MnPtPdCu (F-43m)

MnPtPdCu was derived from FePtPdCu (F-43m) by replacing Fe by Co, then replacing Co by Mn.

How was it computed?
We optimised the atoms and lattice with plane-wave PBEsol in our DFT code, keeping the symmetry. For comparison we relaxed it with the hybrid HSE06 (our DFT code) and the machine-learned potential PET-OMat-S.

Computing times, on virtual CPUs of a shared AMD EPYC server
Method | k-points | One run
PBEsol (our DFT code) | 11×11×11 | 40 s on 1 CPU
r2SCAN (VASP) | 11×11×11 | not given
TASK (VASP) | 11×11×11 | not given
HSE06 (our DFT code) | 9×9×9 | 68 s on 8 CPUs
PET-OMat-S | n/a | under 1 s on 1 CPU
PBEsol+DMFT (w2dynamics) | 18×18×18 | not given
One run is the wall time to compute the 4-atom cell from scratch, at fixed geometry with those k-points, plus any analysis of its bands, orbitals and charges, which differs between methods. DMFT's k-points and times are for primitive cells, which can have fewer atoms, and one run covers its bands and all the iterations of its loop.

The formation energy's elemental references include antiferromagnetic fcc Mn. HSE06 tends to make a metal's bands too wide and its moments too large, so a GGA is often nearer to measurement. The density of states is a broadened average over interpolated bands, and can be 20% or more from the value at the Fermi level itself. Bulk MnPtPdCu was computed with parallel spins. At its relaxed geometry under PBEsol, the lower of two antiparallel starts ends about 20 meV per magnetic atom lower, so the moment, gap and stability given are not the ground state's.

Where are the atoms?
{"space_group": "F-43m (No. 216)", "abc_angstrom": [6.017, 6.017, 6.017], "angles": [90, 90, 90], "sites": [["Mn", "4a", 0, 0, 0], ["Cu", "4b", 0, 0, 0.5], ["Pd", "4c", 0.25, 0.25, 0.25], ["Pt", "4d", 0.25, 0.25, 0.75]]}

What does the calculation predict?
Property | PBEsol | HSE06 | PET-OMat-S
Formation energy (eV/atom) | −0.200 | −0.530 | −0.269
Spin moment per atom (μB) | 1.08 | 1.19 | n/a
Volume per atom (Å³) | 13.62 | 14.41 | 14.28
Bulk modulus (GPa) | 187 | n/a | n/a
Density of states at E_F (states/eV per atom) | 0.37 | 0.16 | n/a
Shear modulus (GPa) | 52 | n/a | n/a

It has no band gap in PBEsol. It has none in HSE06 either. Dynamical mean-field theory (PBEsol+DMFT in w2dynamics; U = 6 eV and J = 0.76 eV on Mn d; U = 5.1 eV and J = 0.7 eV on Pd d) describes the paramagnet at 600 K. Such results depend on U and J. The paramagnet is a bad metal, in which d electrons of Mn scatter too strongly to form quasiparticles, so it has no mass enhancement. It has unscreened d moments of up to 4.0 μB.

What is known of its stability?
At 0 K, PBEsol finds no imaginary vibration at the zone centre, though PET-OMat-S finds almost no stiffness against one strain.